Tetragonal AuAlSn from first principles

This crystal was derived from AuAl2 (Fm-3m) by making a 1 + 1 superlattice of Al and Sn (110) planes.

How was it computed?
Structure relaxed by PBEsol in the program VASP. Also run on that structure: the hybrid HSE06 (VASP). Relaxed separately: the machine-learned potential SevenNet-l3i5 and r2SCAN (VASP).

Computing times, on virtual CPUs of a shared Intel Xeon server
Method | k-points | One run
PBEsol (VASP) | 8×8×6 | 88 s on 1 CPU
r2SCAN (VASP) | 8×8×6 | 2.7 min on 1 CPU
HSE06 (VASP) | 8×8×6 | 13 min on 16 CPUs
SevenNet-l3i5 | n/a | under 1 s on 1 CPU
One run is the wall time to compute the 6-atom cell from scratch, at fixed geometry with those k-points, plus any analysis of its bands, orbitals and charges, which differs between methods. HSE06 (VASP) takes its exact exchange from every second k-point along each axis.

HSE06 tends to make a metal's bands too wide and its moments too large, so a GGA is often nearer to measurement. The density of states is a broadened average over interpolated bands, and can be 20% or more from the value at the Fermi level itself.

Where are the atoms?
Tetragonal, P42/mmc (No. 131), with a = 4.436 Å, c = 6.543 Å
Sn 2e (0, 0, 1/4)
Al 2f (1/2, 1/2, 1/4)
Au 2c (0, 1/2, 0)

What is known of its stability?
At 0 K, PBEsol finds no imaginary vibration at the zone centre, though SevenNet-l3i5 finds a vibration that is very soft or unstable.

What does the calculation predict?
Property | PBEsol | HSE06 | SevenNet-l3i5 | r2SCAN
Formation energy (eV/atom) | −0.214 | n/a | −0.185 | −0.158
Volume per atom (Å³) | 21.46 | n/a | 22.31 | 21.63
Bulk modulus (GPa) | 86 | n/a | 80 | 86
Density of states within 0.4 eV of E_F (states/eV per atom) | 0.29 | 0.23 | n/a | 0.26
Shear modulus (GPa) | 16 | n/a | 5 | 18
Debye temperature from elasticity (K) | 163 | n/a | 95 | 175

It has no band gap in PBEsol. It has none in HSE06 either.